Relaxed structures: PtPd4Ni4

One point defect at a time was put into PtPd4Ni4: Ni vacancy; O interstitial. The perfect cell has 27 atoms. Its lattice was held, and the atoms relaxed.

PtPd4Ni4 (I4/mmm), spin-polarized, relaxed in r2SCAN+rVV10:
{"group": "I4/mmm", "cell": {"a": 8.04, "c": 3.638}, "sites": [["Ni", "8h", 0.1668, 0.1668, 0.5], ["Pd", "8i", 0, 0.3258, 0], ["Pt", "2a", 0, 0, 0]]}

A neutral Ni vacancy in PtPd4Ni4 (I4/mmm), 27-atom cell, spin-polarized, relaxed in r2SCAN:
{"group": "Fmm2", "cell": {"a": 10.964, "b": 11.417, "c": 11.417}, "sites": [["Ni", "4a", 0, 0, 0.6637], ["Ni", "8c", 0, 0.166, 0.4997], ["Ni", "8d", 0.1662, 0, 0.1659], ["Ni", "8d", 0.1688, 0, 0.8342], ["Ni", "16e", 0.1679, 0.1675, 0.9994], ["Pd", "8c", 0, 0.1627, 0.164], ["Pd", "8c", 0, 0.1629, 0.8384], ["Pd", "16e", 0.1643, 0.1612, 0.3367], ["Pd", "16e", 0.1672, 0.1628, 0.6634], ["Pt", "4a", 0, 0, 0.0024], ["Pt", "8d", 0.1637, 0, 0.4988]]}

A neutral Ni vacancy in PtPd4Ni4 (I4/mmm), 27-atom cell, spin-polarized, relaxed in PBEsol:
{"group": "Fmm2", "cell": {"a": 10.942, "b": 11.297, "c": 11.297}, "sites": [["Ni", "4a", 0, 0, 0.6661], ["Ni", "8c", 0, 0.1657, 0.5007], ["Ni", "8d", 0.1679, 0, 0.1637], ["Ni", "8d", 0.1681, 0, 0.8352], ["Ni", "16e", 0.1677, 0.1663, 0.9992], ["Pd", "8c", 0, 0.1613, 0.1637], ["Pd", "8c", 0, 0.1643, 0.8371], ["Pd", "16e", 0.1641, 0.1604, 0.3366], ["Pd", "16e", 0.1666, 0.1639, 0.6641], ["Pt", "4a", 0, 0, 0.0001], ["Pt", "8d", 0.1633, 0, 0.4998]]}

A neutral Ni vacancy in PtPd4Ni4 (I4/mmm), 27-atom cell, spin-polarized, relaxed in r2SCAN+rVV10:
{"group": "Fmm2", "cell": {"a": 10.915, "b": 11.371, "c": 11.371}, "sites": [["Ni", "4a", 0, 0, 0.6652], ["Ni", "8c", 0, 0.1661, 0.4998], ["Ni", "8d", 0.1665, 0, 0.1658], ["Ni", "8d", 0.1688, 0, 0.8341], ["Ni", "16e", 0.1679, 0.1675, 0.9993], ["Pd", "8c", 0, 0.1624, 0.164], ["Pd", "8c", 0, 0.163, 0.8381], ["Pd", "16e", 0.1641, 0.161, 0.3366], ["Pd", "16e", 0.1671, 0.163, 0.6635], ["Pt", "4a", 0, 0, 0.002], ["Pt", "8d", 0.163, 0, 0.4989]]}

A neutral O interstitial in PtPd4Ni4 (I4/mmm), 27-atom cell, spin-polarized, relaxed in r2SCAN:
{"group": "I4/mmm", "cell": {"a": 8.073, "c": 10.964}, "sites": [["Ni", "8h", 0.1728, 0.1728, 0.5], ["Ni", "16m", 0.1725, 0.1725, 0.1613], ["O", "2b", 0, 0, 0.5], ["Pd", "8i", 0, 0.328, 0], ["Pd", "16n", 0, 0.3238, 0.3325], ["Pt", "2a", 0, 0, 0], ["Pt", "4e", 0, 0, 0.2976]]}

A neutral O interstitial in PtPd4Ni4 (I4/mmm), 27-atom cell, spin-polarized, relaxed in PBEsol:
{"group": "I4/mmm", "cell": {"a": 7.988, "c": 10.942}, "sites": [["Ni", "8h", 0.1726, 0.1726, 0.5], ["Ni", "16m", 0.1719, 0.1719, 0.1611], ["O", "2b", 0, 0, 0.5], ["Pd", "8i", 0, 0.3292, 0], ["Pd", "16n", 0, 0.3254, 0.332], ["Pt", "2a", 0, 0, 0], ["Pt", "4e", 0, 0, 0.3024]]}

A neutral O interstitial in PtPd4Ni4 (I4/mmm), 27-atom cell, spin-polarized, relaxed in r2SCAN+rVV10:
{"group": "I4/mmm", "cell": {"a": 8.04, "c": 10.915}, "sites": [["Ni", "8h", 0.1728, 0.1728, 0.5], ["Ni", "16m", 0.1726, 0.1726, 0.1613], ["O", "2b", 0, 0, 0.5], ["Pd", "8i", 0, 0.3281, 0], ["Pd", "16n", 0, 0.324, 0.3325], ["Pt", "2a", 0, 0, 0], ["Pt", "4e", 0, 0, 0.2979]]}
